Relaxed structures: WPt2Ge3

One point defect at a time was put into WPt2Ge3: Ge vacancy (next to 2 Ge, 5 Pt and 1 W); Pt-on-Ge antisite (next to 2 Pt and 4 W); Ge interstitial. The perfect cell has 24 atoms. Its lattice was held, and the atoms relaxed.

WPt2Ge3 (Pmc21), relaxed in PBEsol:
{"group": "Pmc2_1", "cell": {"a": 3.63, "b": 9.304, "c": 5.59}, "sites": [["Ge", "2a", 0, 0.3803, 0.8308], ["Ge", "2b", 0.5, 0.064, 0.6772], ["Ge", "2b", 0.5, 0.2766, 0.1827], ["Pt", "2a", 0, 0.2093, 0.4921], ["Pt", "2b", 0.5, 0.4622, 0.5035], ["W", "2a", 0, 0.1043, 0.9993]]}

A neutral Ge vacancy (next to 2 Ge, 5 Pt and 1 W) in WPt2Ge3 (Pmc21), 24-atom cell, relaxed in r2SCAN:
23
Lattice="-3.6269 0 -5.6251 3.6269 0 -5.6251 0 -9.3747 0" pbc="T T T"
Pt 0 -1.965 -11.233
W 0 -0.994 -8.468
Pt 0 -7.359 -8.364
Ge 0 -3.62 -7.453
Ge -1.805 -0.59 -6.658
Ge 1.805 -0.59 -6.658
Ge -1.867 -6.732 -6.567
Ge 1.867 -6.732 -6.567
W 0 -8.39 -5.652
Pt -1.843 -4.388 -5.652
Pt 1.843 -4.388 -5.652
Pt 0 -1.935 -5.598
Ge 0 -5.798 -4.662
Ge -1.825 -2.65 -3.858
Ge 1.825 -2.65 -3.858
Ge -1.838 -8.712 -3.806
Ge 1.838 -8.712 -3.806
W 0 -0.983 -2.851
Pt 0 -7.41 -2.773
Pt -1.792 -5.023 -2.826
Pt 1.792 -5.023 -2.826
Ge 0 -3.584 -1.832
W 0 -8.46 -0.008

A neutral Ge vacancy (next to 2 Ge, 5 Pt and 1 W) in WPt2Ge3 (Pmc21), 24-atom cell, relaxed in PBEsol:
23
Lattice="-3.6298 0 -5.5901 3.6298 0 -5.5901 0 -9.3045 0" pbc="T T T"
Pt 0 -1.951 -11.155
W 0 -0.978 -8.412
Pt 0 -7.295 -8.305
Ge 0 -3.603 -7.408
Ge -1.807 -0.59 -6.614
Ge 1.807 -0.59 -6.614
Ge -1.87 -6.684 -6.519
Ge 1.87 -6.684 -6.519
W 0 -8.332 -5.611
Pt -1.851 -4.336 -5.634
Pt 1.851 -4.336 -5.634
Pt 0 -1.923 -5.551
Ge 0 -5.742 -4.64
Ge -1.839 -8.642 -3.779
Ge 1.839 -8.642 -3.779
Ge -1.827 -2.624 -3.826
Ge 1.827 -2.624 -3.826
Pt -1.801 -5.009 -2.831
Pt 1.801 -5.009 -2.831
W 0 -0.968 -2.83
Pt 0 -7.354 -2.742
Ge 0 -3.571 -1.834
W 0 -8.4 -0.004

A neutral Pt-on-Ge antisite (next to 2 Pt and 4 W) in WPt2Ge3 (Pmc21), 24-atom cell, relaxed in r2SCAN:
24
Lattice="-3.6269 0 -5.6251 3.6269 0 -5.6251 0 -9.3747 0" pbc="T T T"
Ge 0.021 -5.825 -10.299
Pt -0.036 -7.425 -8.423
Pt -1.813 -5.062 -8.43
W -0.174 -1.042 -8.368
Ge -0.02 -3.545 -7.471
Ge 1.813 -0.47 -6.813
Ge -1.813 -6.814 -6.66
Ge 1.813 -6.73 -6.736
Ge -1.813 -0.507 -6.449
W 0.082 -8.34 -5.658
W 3.545 -8.34 -5.658
Pt 1.813 -4.371 -5.636
Pt -1.813 -4.32 -5.605
Pt 0.057 -1.932 -5.575
Pt 3.57 -1.932 -5.575
Ge -0.021 -5.825 -4.674
Pt -1.813 -9.045 -3.793
Ge 1.813 -8.811 -3.848
Ge 1.813 -2.673 -3.84
Ge -1.813 -2.491 -3.827
Pt 0.036 -7.425 -2.797
Pt -1.813 -4.985 -2.829
W 0.174 -1.042 -2.743
Ge 0.02 -3.545 -1.846

A neutral Pt-on-Ge antisite (next to 2 Pt and 4 W) in WPt2Ge3 (Pmc21), 24-atom cell, relaxed in PBEsol:
24
Lattice="-3.6298 0 -5.5901 3.6298 0 -5.5901 0 -9.3045 0" pbc="T T T"
Ge 0.019 -5.772 -10.238
Pt -0.033 -7.372 -8.356
W -0.177 -1.023 -8.315
Ge -0.022 -3.53 -7.428
Ge 1.815 -0.485 -6.779
Ge 1.815 -6.681 -6.685
Ge -1.815 -6.77 -6.601
Ge -1.815 -0.507 -6.401
W 0.09 -8.288 -5.618
W 3.539 -8.288 -5.618
Pt -1.815 -4.266 -5.587
Pt 1.815 -4.319 -5.627
Pt 0.061 -1.918 -5.531
Pt 3.569 -1.918 -5.531
Ge -0.019 -5.772 -4.648
Pt -1.815 -8.954 -3.779
Ge 1.815 -8.738 -3.821
Ge 1.815 -2.655 -3.811
Ge -1.815 -2.46 -3.79
Pt 0.033 -7.372 -2.766
Pt -1.815 -4.965 -2.834
Pt 1.815 -5.049 -2.808
W 0.177 -1.023 -2.725
Ge 0.022 -3.53 -1.838

A neutral Ge interstitial in WPt2Ge3 (Pmc21), 24-atom cell, relaxed in r2SCAN:
25
Lattice="-3.6269 0 -5.6251 3.6269 0 -5.6251 0 -9.3747 0" pbc="T T T"
Pt -0.024 -1.907 -11.087
Ge 0.362 -5.068 -8.934
Pt -0.117 -7.492 -8.607
W -0.041 -1.037 -8.372
Ge -0.188 -3.428 -7.274
Ge 1.729 -6.98 -6.992
Ge -1.821 -6.821 -6.765
Ge 1.78 -0.653 -6.651
Ge -1.826 -0.596 -6.634
W -0.031 -8.395 -5.764
Pt 1.686 -4.301 -5.761
Pt -1.904 -4.324 -5.543
Pt -0.035 -1.863 -5.464
Ge 3.401 -6.012 -5.331
Ge 0.03 -5.904 -4.872
Ge 1.785 -8.941 -3.965
Ge -1.849 -8.848 -3.898
Ge 1.764 -2.628 -3.822
Ge -1.793 -2.602 -3.733
Pt 0.053 -7.574 -2.907
Pt 1.638 -5.015 -2.852
Pt -1.059 -5.101 -2.762
W 0.005 -0.996 -2.752
Ge 0.12 -3.358 -1.706
W -0.036 -8.464 -0.153

A neutral Ge interstitial in WPt2Ge3 (Pmc21), 24-atom cell, relaxed in PBEsol:
25
Lattice="-3.6298 0 -5.5901 3.6298 0 -5.5901 0 -9.3045 0" pbc="T T T"
Pt -0.012 -1.891 -10.993
Ge 0.37 -5.007 -8.91
Pt -0.14 -7.433 -8.568
W -0.042 -1.02 -8.304
Ge -0.197 -3.402 -7.224
Ge 1.715 -6.977 -6.985
Ge -1.821 -6.767 -6.712
Ge 1.784 -0.671 -6.601
Ge -1.828 -0.589 -6.587
W -0.034 -8.331 -5.735
Pt 1.68 -4.208 -5.728
Pt -1.892 -4.281 -5.502
Pt -0.044 -1.839 -5.403
Ge 3.365 -5.944 -5.346
Ge 0.041 -5.849 -4.854
Ge 1.784 -8.888 -3.957
Ge -1.854 -8.784 -3.88
Ge 1.772 -2.607 -3.779
Ge -1.789 -2.585 -3.663
Pt 0.058 -7.52 -2.894
Pt 1.637 -5.031 -2.882
Pt -1.061 -5.068 -2.709
W 0.011 -0.983 -2.717
Ge 0.163 -3.341 -1.687
W -0.039 -8.402 -0.162
